Computed properties of In5P4As (I-4m2)

The starting structure is that of InP (F-43m), with 1/5 of the P replaced by As in one ordered arrangement.

The geometry is from PBE (VASP, 450 eV cutoff) under symmetry constraints. Single-point runs followed with r2SCAN (VASP). Values from the machine-learned potential MACE-MPA-0+D3(BJ) follow a separate relaxation.

Computing times, on virtual CPUs of a shared server
Method | k-points | One run
PBE (VASP) | 6×6×6 | 3.7 min on 1 CPU
r2SCAN (VASP) | 6×6×6 | 8.6 min on 2 CPUs
MACE-MPA-0+D3(BJ) | n/a | under 1 s on 1 CPU
One run is the wall time to compute the 10-atom cell from scratch, at fixed geometry with those k-points, plus any analysis of its bands, orbitals and charges, which differs between methods.

The formation energy's elemental references include orthorhombic P. The hardness isn't simulated, but is estimated as 0.151 times the shear modulus, by Teter's empirical rule. In tests on known covalent crystals, that was typically within 20% of the measured hardness, and at times 50% off. It leaves out the hardening of real samples by alloying, dopants and other defects.

Tetragonal, I-4m2 (No. 119), with a = 4.249 Å, c = 29.976 Å
P 4f (0, 1/2, 0.0492), 4f (1/2, 0, 0.1478)
As 2c (0, 1/2, 1/4)
In 4e (0, 0, 0.3029), 4e (0, 0, 0.0985), 2b (0, 0, 1/2)

Property | PBE | MACE-MPA-0+D3(BJ) | r2SCAN
Band gap (eV) | 0.21 | n/a | 0.64
Formation energy (eV/atom) | −0.231 | −0.179 | n/a
Volume per atom (Å³) | 27.06 | 26.46 | n/a
Bulk modulus (GPa) | 57 | 70 | n/a
Vickers hardness estimate (GPa) | 4.5 | 4.0 | n/a
Shear modulus (GPa) | 30 | 27 | n/a

The PBE gap is so narrow that the bands may be crossed or inverted.

A sample of this composition has been made, with a cell that fits F-43m (quoted by Kekelidze et al., 2022).

At 0 K, PBE finds no imaginary vibration at the zone centre.